Relaxed structures: Sc4RhAg3

In Sc4RhAg3, a fraction x of the Sc atoms was replaced by Mg. Every composition used one cell of 16 atoms with 8 of these sites, and the atoms and the lattice relaxed.

Sc4RhAg3 (P4/mmm), relaxed in LDA (our DFT code):
{"group": "P4/mmm", "cell": {"a": 3.255, "c": 13.472}, "sites": [["Ag", "1d", 0.5, 0.5, 0.5], ["Ag", "2h", 0.5, 0.5, 0.243], ["Rh", "1c", 0.5, 0.5, 0], ["Sc", "2g", 0, 0, 0.1127], ["Sc", "2g", 0, 0, 0.3708]]}

Sc4RhAg3 (P4/mmm), relaxed in r2SCAN+rVV10 (our DFT code):
{"group": "P4/mmm", "cell": {"a": 3.309, "c": 13.735}, "sites": [["Ag", "1d", 0.5, 0.5, 0.5], ["Ag", "2h", 0.5, 0.5, 0.243], ["Rh", "1c", 0.5, 0.5, 0], ["Sc", "2g", 0, 0, 0.1125], ["Sc", "2g", 0, 0, 0.3708]]}

Sc4RhAg3 (P4/mmm), relaxed in HSE06 (our DFT code):
{"group": "P4/mmm", "cell": {"a": 3.322, "c": 13.944}, "sites": [["Ag", "1d", 0.5, 0.5, 0.5], ["Ag", "2h", 0.5, 0.5, 0.2429], ["Rh", "1c", 0.5, 0.5, 0], ["Sc", "2g", 0, 0, 0.1117], ["Sc", "2g", 0, 0, 0.3707]]}

MgSc7Rh2Ag6 (I4mm), relaxed in PBEsol (VASP) (doubtful: the k-mesh, or the interpolation on it, may be too coarse):
{"group": "I4mm", "cell": {"a": 4.609, "c": 27.629}, "sites": [["Ag", "4b", 0, 0.5, 0.1202], ["Ag", "4b", 0, 0.5, 0.2497], ["Ag", "4b", 0, 0.5, 0.3791], ["Mg", "2a", 0, 0, 0.0582], ["Rh", "4b", 0, 0.5, 0.4992], ["Sc", "2a", 0, 0, 0.1834], ["Sc", "2a", 0, 0, 0.3142], ["Sc", "2a", 0, 0, 0.4444], ["Sc", "2a", 0, 0, 0.5552], ["Sc", "2a", 0, 0, 0.6861], ["Sc", "2a", 0, 0, 0.8148], ["Sc", "2a", 0, 0, 0.9472]]}

MgSc7Rh2Ag6 (I4mm), relaxed in LDA (our DFT code) (doubtful: the k-mesh, or the interpolation on it, may be too coarse):
{"group": "I4mm", "cell": {"a": 4.552, "c": 27.256}, "sites": [["Ag", "4b", 0, 0.5, 0.1202], ["Ag", "4b", 0, 0.5, 0.2497], ["Ag", "4b", 0, 0.5, 0.3791], ["Mg", "2a", 0, 0, 0.0584], ["Rh", "4b", 0, 0.5, 0.4993], ["Sc", "2a", 0, 0, 0.1833], ["Sc", "2a", 0, 0, 0.3142], ["Sc", "2a", 0, 0, 0.4444], ["Sc", "2a", 0, 0, 0.5555], ["Sc", "2a", 0, 0, 0.6861], ["Sc", "2a", 0, 0, 0.8147], ["Sc", "2a", 0, 0, 0.947]]}

MgSc7Rh2Ag6 (I4mm), relaxed in r2SCAN+rVV10 (our DFT code) (doubtful: the k-mesh, or the interpolation on it, may be too coarse):
{"group": "I4mm", "cell": {"a": 4.631, "c": 27.723}, "sites": [["Ag", "4b", 0, 0.5, 0.1201], ["Ag", "4b", 0, 0.5, 0.2496], ["Ag", "4b", 0, 0.5, 0.3791], ["Mg", "2a", 0, 0, 0.058], ["Rh", "4b", 0, 0.5, 0.4995], ["Sc", "2a", 0, 0, 0.1832], ["Sc", "2a", 0, 0, 0.3141], ["Sc", "2a", 0, 0, 0.4444], ["Sc", "2a", 0, 0, 0.5553], ["Sc", "2a", 0, 0, 0.6861], ["Sc", "2a", 0, 0, 0.8149], ["Sc", "2a", 0, 0, 0.9473]]}

MgSc7Rh2Ag6 (I4mm), relaxed in HSE06 (our DFT code) (doubtful: the k-mesh, or the interpolation on it, may be too coarse):
{"group": "I4mm", "cell": {"a": 4.648, "c": 28.166}, "sites": [["Ag", "4b", 0, 0.5, 0.1201], ["Ag", "4b", 0, 0.5, 0.2497], ["Ag", "4b", 0, 0.5, 0.379], ["Mg", "2a", 0, 0, 0.0576], ["Rh", "4b", 0, 0.5, 0.4994], ["Sc", "2a", 0, 0, 0.1836], ["Sc", "2a", 0, 0, 0.3138], ["Sc", "2a", 0, 0, 0.4447], ["Sc", "2a", 0, 0, 0.5545], ["Sc", "2a", 0, 0, 0.6863], ["Sc", "2a", 0, 0, 0.8147], ["Sc", "2a", 0, 0, 0.9481]]}

Mg2Sc2RhAg3 (I4/mmm), relaxed in PBEsol (VASP):
{"group": "I4/mmm", "cell": {"a": 4.587, "c": 26.877}, "sites": [["Ag", "4c", 0, 0.5, 0], ["Ag", "8g", 0, 0.5, 0.1287], ["Mg", "4e", 0, 0, 0.1914], ["Mg", "4e", 0, 0, 0.4362], ["Rh", "4d", 0, 0.5, 0.25], ["Sc", "4e", 0, 0, 0.0652], ["Sc", "4e", 0, 0, 0.3041]]}

Mg2Sc2RhAg3 (I4/mmm), relaxed in LDA (our DFT code):
{"group": "I4/mmm", "cell": {"a": 4.537, "c": 26.413}, "sites": [["Ag", "4c", 0, 0.5, 0], ["Ag", "8g", 0, 0.5, 0.1287], ["Mg", "4e", 0, 0, 0.1912], ["Mg", "4e", 0, 0, 0.4362], ["Rh", "4d", 0, 0.5, 0.25], ["Sc", "4e", 0, 0, 0.0653], ["Sc", "4e", 0, 0, 0.3045]]}

Mg2Sc2RhAg3 (I4/mmm), relaxed in r2SCAN+rVV10 (our DFT code):
{"group": "I4/mmm", "cell": {"a": 4.607, "c": 26.913}, "sites": [["Ag", "4c", 0, 0.5, 0], ["Ag", "8g", 0, 0.5, 0.1289], ["Mg", "4e", 0, 0, 0.1918], ["Mg", "4e", 0, 0, 0.4364], ["Rh", "4d", 0, 0.5, 0.25], ["Sc", "4e", 0, 0, 0.0654], ["Sc", "4e", 0, 0, 0.3043]]}

Mg2Sc2RhAg3 (I4/mmm), relaxed in HSE06 (our DFT code):
{"group": "I4/mmm", "cell": {"a": 4.619, "c": 27.495}, "sites": [["Ag", "4c", 0, 0.5, 0], ["Ag", "8g", 0, 0.5, 0.129], ["Mg", "4e", 0, 0, 0.1925], ["Mg", "4e", 0, 0, 0.4365], ["Rh", "4d", 0, 0.5, 0.25], ["Sc", "4e", 0, 0, 0.0652], ["Sc", "4e", 0, 0, 0.3029]]}

Mg7ScRh2Ag6 (I4mm), relaxed in PBEsol (VASP) (doubtful: the k-mesh, or the interpolation on it, may be too coarse):
{"group": "I4mm", "cell": {"a": 4.512, "c": 26.829}, "sites": [["Ag", "4b", 0, 0.5, 0.1226], ["Ag", "4b", 0, 0.5, 0.2506], ["Ag", "4b", 0, 0.5, 0.3789], ["Mg", "2a", 0, 0, 0.0561], ["Mg", "2a", 0, 0, 0.1864], ["Mg", "2a", 0, 0, 0.3142], ["Mg", "2a", 0, 0, 0.4418], ["Mg", "2a", 0, 0, 0.6868], ["Mg", "2a", 0, 0, 0.8144], ["Mg", "2a", 0, 0, 0.9444], ["Rh", "4b", 0, 0.5, 0.4996], ["Sc", "2a", 0, 0, 0.5526]]}

Mg7ScRh2Ag6 (I4mm), relaxed in LDA (our DFT code) (doubtful: the k-mesh, or the interpolation on it, may be too coarse):
{"group": "I4mm", "cell": {"a": 4.46, "c": 26.365}, "sites": [["Ag", "4b", 0, 0.5, 0.1227], ["Ag", "4b", 0, 0.5, 0.2506], ["Ag", "4b", 0, 0.5, 0.3788], ["Mg", "2a", 0, 0, 0.0564], ["Mg", "2a", 0, 0, 0.1864], ["Mg", "2a", 0, 0, 0.3141], ["Mg", "2a", 0, 0, 0.4414], ["Mg", "2a", 0, 0, 0.6869], ["Mg", "2a", 0, 0, 0.8145], ["Mg", "2a", 0, 0, 0.9441], ["Rh", "4b", 0, 0.5, 0.4996], ["Sc", "2a", 0, 0, 0.5529]]}

Mg7ScRh2Ag6 (I4mm), relaxed in r2SCAN+rVV10 (our DFT code) (doubtful: the k-mesh, or the interpolation on it, may be too coarse):
{"group": "I4mm", "cell": {"a": 4.526, "c": 26.81}, "sites": [["Ag", "4b", 0, 0.5, 0.1226], ["Ag", "4b", 0, 0.5, 0.2507], ["Ag", "4b", 0, 0.5, 0.379], ["Mg", "2a", 0, 0, 0.0556], ["Mg", "2a", 0, 0, 0.1864], ["Mg", "2a", 0, 0, 0.3142], ["Mg", "2a", 0, 0, 0.4418], ["Mg", "2a", 0, 0, 0.6871], ["Mg", "2a", 0, 0, 0.8145], ["Mg", "2a", 0, 0, 0.9445], ["Rh", "4b", 0, 0.5, 0.4994], ["Sc", "2a", 0, 0, 0.5527]]}

Mg7ScRh2Ag6 (I4mm), relaxed in HSE06 (our DFT code) (doubtful: the k-mesh, or the interpolation on it, may be too coarse):
{"group": "I4mm", "cell": {"a": 4.55, "c": 27.326}, "sites": [["Ag", "4b", 0, 0.5, 0.1223], ["Ag", "4b", 0, 0.5, 0.2506], ["Ag", "4b", 0, 0.5, 0.3793], ["Mg", "2a", 0, 0, 0.0544], ["Mg", "2a", 0, 0, 0.1864], ["Mg", "2a", 0, 0, 0.3142], ["Mg", "2a", 0, 0, 0.4428], ["Mg", "2a", 0, 0, 0.6868], ["Mg", "2a", 0, 0, 0.8145], ["Mg", "2a", 0, 0, 0.946], ["Rh", "4b", 0, 0.5, 0.4995], ["Sc", "2a", 0, 0, 0.5513]]}

Mg4RhAg3 (P4/mmm), relaxed in r2SCAN (our DFT code) (doubtful: the k-mesh, or the interpolation on it, may be too coarse):
{"group": "P4/mmm", "cell": {"a": 3.216, "c": 13.244}, "sites": [["Ag", "1d", 0.5, 0.5, 0.5], ["Ag", "2h", 0.5, 0.5, 0.2389], ["Mg", "2g", 0, 0, 0.1085], ["Mg", "2g", 0, 0, 0.3705], ["Rh", "1c", 0.5, 0.5, 0]]}

Mg4RhAg3 (P4/mmm), relaxed in PBEsol (VASP) (doubtful: the k-mesh, or the interpolation on it, may be too coarse):
{"group": "P4/mmm", "cell": {"a": 3.201, "c": 13.151}, "sites": [["Ag", "1d", 0.5, 0.5, 0.5], ["Ag", "2h", 0.5, 0.5, 0.2392], ["Mg", "2g", 0, 0, 0.1093], ["Mg", "2g", 0, 0, 0.3704], ["Rh", "1c", 0.5, 0.5, 0]]}

Mg4RhAg3 (P4/mmm), relaxed in LDA (our DFT code) (doubtful: the k-mesh, or the interpolation on it, may be too coarse):
{"group": "P4/mmm", "cell": {"a": 3.159, "c": 12.958}, "sites": [["Ag", "1d", 0.5, 0.5, 0.5], ["Ag", "2h", 0.5, 0.5, 0.2395], ["Mg", "2g", 0, 0, 0.1097], ["Mg", "2g", 0, 0, 0.3705], ["Rh", "1c", 0.5, 0.5, 0]]}

Mg4RhAg3 (P4/mmm), relaxed in r2SCAN+rVV10 (our DFT code) (doubtful: the k-mesh, or the interpolation on it, may be too coarse):
{"group": "P4/mmm", "cell": {"a": 3.204, "c": 13.171}, "sites": [["Ag", "1d", 0.5, 0.5, 0.5], ["Ag", "2h", 0.5, 0.5, 0.239], ["Mg", "2g", 0, 0, 0.1089], ["Mg", "2g", 0, 0, 0.3705], ["Rh", "1c", 0.5, 0.5, 0]]}

Mg4RhAg3 (P4/mmm), relaxed in HSE06 (our DFT code) (doubtful: the k-mesh, or the interpolation on it, may be too coarse):
{"group": "P4/mmm", "cell": {"a": 3.226, "c": 13.371}, "sites": [["Ag", "1d", 0.5, 0.5, 0.5], ["Ag", "2h", 0.5, 0.5, 0.2379], ["Mg", "2g", 0, 0, 0.1064], ["Mg", "2g", 0, 0, 0.37], ["Rh", "1c", 0.5, 0.5, 0]]}
